Relaxed structures: Zr3N4

In Zr3N4, one Zr atom in 12 was replaced by Li, Co or Rh. All runs used one cell of 28 atoms, in which the atoms and the lattice relaxed.

Li substituting for Zr in Zr3N4 (I-43d), 1 in 12, spin-polarized, relaxed in r2SCAN:
{"group": "P-4", "cell": {"a": 6.749, "c": 6.746}, "sites": [["Li", "1b", 0, 0, 0.5], ["N", "4h", 0.0691, 0.3224, 0.5485], ["N", "4h", 0.0733, 0.189, 0.1779], ["N", "4h", 0.1828, 0.564, 0.9352], ["N", "4h", 0.3153, 0.5698, 0.3055], ["Zr", "1c", 0.5, 0.5, 0], ["Zr", "2g", 0, 0.5, 0.2383], ["Zr", "4h", 0.1211, 0.2443, 0.86], ["Zr", "4h", 0.2455, 0.6396, 0.6171]]}

Li substituting for Zr in Zr3N4 (I-43d), 1 in 12, spin-polarized, relaxed in PBEsol:
{"group": "P-4", "cell": {"a": 6.686, "c": 6.687}, "sites": [["Li", "1b", 0, 0, 0.5], ["N", "4h", 0.0726, 0.3252, 0.5461], ["N", "4h", 0.0766, 0.186, 0.182], ["N", "4h", 0.1792, 0.5682, 0.94], ["N", "4h", 0.3202, 0.5732, 0.3027], ["Zr", "1c", 0.5, 0.5, 0], ["Zr", "2g", 0, 0.5, 0.2403], ["Zr", "4h", 0.1218, 0.2444, 0.8606], ["Zr", "4h", 0.2456, 0.6373, 0.6181]]}

Co substituting for Zr in Zr3N4 (I-43d), 1 in 12, spin-polarized, relaxed in PBEsol (doubtful):
28
Lattice="-0.0392 -6.6485 0 0 0 6.7171 -6.7002 -0.0392 0" pbc="T T T"
Zr -1.728 -2.621 0.035
Zr -5.023 -0.731 0.035
N -3.785 -2.96 0.55
N -2.966 -0.393 0.55
N -5.443 -5.401 1.152
N -1.347 -4.6 1.152
Co -3.395 -5.001 1.401
Zr -5.786 -3.342 1.633
Zr -0.965 -0.011 1.633
N -1.254 -2.157 2.143
N -5.497 -1.196 2.143
Zr -3.375 -1.676 2.587
N -2.919 -6.177 2.894
N -3.871 -3.824 2.894
Zr -5.117 -5.866 3.305
Zr -1.673 -4.136 3.305
N -0.52 -6.194 3.773
N -6.27 -3.808 3.773
Zr -0.025 -1.657 4.223
N -2.174 -2.095 4.602
N -4.576 -1.257 4.602
Zr -2.623 -6.576 5.147
Zr -4.167 -3.425 5.147
N -4.671 -5.513 5.376
N -2.119 -4.489 5.376
Zr -0.045 -4.981 5.797
N -6.248 -2.916 6.249
N -0.503 -0.436 6.249

Co substituting for Zr in Zr3N4 (I-43d), 1 in 12, spin-polarized, relaxed in r2SCAN+rVV10 (doubtful):
28
Lattice="0.0039 -6.686 0 0 0 6.7405 -6.7897 0.0046 0" pbc="T T T"
Zr -1.691 -2.665 0.045
Zr -5.128 -0.663 0.045
N -3.761 -3.046 0.557
N -3.058 -0.281 0.557
N -5.543 -5.396 1.161
N -1.272 -4.618 1.161
Co -3.408 -5.007 1.319
Zr -0.978 -6.672 1.643
Zr -5.837 -3.341 1.643
N -1.309 -2.128 2.134
N -5.51 -1.2 2.134
Zr -3.409 -1.664 2.597
N -2.919 -6.195 2.936
N -3.896 -3.819 2.936
Zr -5.139 -5.86 3.308
Zr -1.676 -4.154 3.308
N -0.443 -6.257 3.759
N -6.372 -3.757 3.759
Zr -0.015 -1.666 4.244
N -2.18 -2.082 4.658
N -4.639 -1.245 4.658
Zr -2.625 -6.612 5.164
Zr -4.19 -3.401 5.164
N -4.72 -5.474 5.379
N -2.095 -4.539 5.379
Zr -0.013 -5.009 5.811
N -6.309 -2.9 6.289
N -0.51 -0.428 6.289

Rh substituting for Zr in Zr3N4 (I-43d), 1 in 12, relaxed in r2SCAN:
28
Lattice="0.0648 -6.8277 0 0 0 6.7613 -6.7603 0.0645 0" pbc="T T T"
Zr -1.64 -2.666 0.059
Zr -5.1 -0.685 0.059
Rh -3.338 -5.09 0.323
N -3.735 -2.96 0.511
N -3.005 -0.391 0.511
N -5.414 -5.469 1.207
N -1.261 -4.71 1.207
Zr -0.941 -6.793 1.681
Zr -5.734 -3.386 1.681
N -1.268 -2.149 2.151
N -5.472 -1.203 2.151
Zr -3.37 -1.676 2.621
N -2.838 -6.428 3.091
N -3.837 -3.751 3.091
Zr -4.927 -5.887 3.288
Zr -1.749 -4.292 3.288
N -0.331 -6.389 3.796
N -6.344 -3.79 3.796
Zr 0.01 -1.708 4.191
N -2.096 -2.12 4.707
N -4.645 -1.232 4.707
Zr -4.26 -3.307 5.14
Zr -2.48 -0.044 5.14
N -4.613 -5.532 5.499
N -2.062 -4.647 5.499
Zr 0.042 -5.122 5.871
N -6.264 -2.933 6.35
N -0.477 -0.419 6.35

Rh substituting for Zr in Zr3N4 (I-43d), 1 in 12, relaxed in PBEsol:
28
Lattice="0.0289 -6.7325 0 0 0 6.7256 -6.6668 0.0289 0" pbc="T T T"
Zr -1.648 -2.598 0.047
Zr -5.017 -0.742 0.047
Rh -3.318 -5.036 0.37
N -3.724 -2.901 0.544
N -2.941 -0.438 0.544
N -5.398 -5.434 1.171
N -1.238 -4.638 1.171
Zr -0.919 -6.725 1.675
Zr -5.717 -3.347 1.675
N -1.209 -2.169 2.165
N -5.455 -1.171 2.165
Zr -3.332 -1.67 2.607
N -2.805 -6.327 3.041
N -3.83 -3.745 3.041
Zr -4.903 -5.813 3.267
Zr -1.732 -4.258 3.267
N -0.399 -6.26 3.813
N -6.237 -3.812 3.813
Zr 0.001 -1.684 4.188
N -2.11 -2.121 4.641
N -4.555 -1.219 4.641
Zr -4.191 -3.307 5.107
Zr -2.474 -0.032 5.107
N -4.531 -5.536 5.499
N -2.105 -4.536 5.499
Zr 0.016 -5.05 5.84
N -6.171 -2.892 6.281
N -0.493 -0.448 6.281

Rh substituting for Zr in Zr3N4 (I-43d), 1 in 12, relaxed in r2SCAN+rVV10:
28
Lattice="0.0535 -6.7978 0 0 0 6.7521 -6.7313 0.0532 0" pbc="T T T"
Zr -1.643 -2.641 0.055
Zr -5.074 -0.707 0.055
Rh -3.332 -5.073 0.337
N -3.733 -2.941 0.52
N -2.984 -0.407 0.52
N -5.414 -5.458 1.199
N -1.249 -4.687 1.199
Zr -0.929 -6.771 1.68
Zr -5.735 -3.375 1.68
N -1.25 -2.154 2.155
N -5.467 -1.194 2.155
Zr -3.358 -1.674 2.616
N -2.83 -6.396 3.077
N -3.834 -3.749 3.077
Zr -4.92 -5.864 3.28
Zr -1.744 -4.282 3.28
N -0.351 -6.35 3.804
N -6.312 -3.796 3.804
Zr 0.007 -1.7 4.193
N -2.101 -2.119 4.689
N -4.616 -1.229 4.689
Zr -4.236 -3.309 5.13
Zr -2.481 -0.039 5.13
N -4.588 -5.533 5.5
N -2.075 -4.613 5.5
Zr 0.034 -5.099 5.863
N -6.236 -2.919 6.331
N -0.481 -0.429 6.331
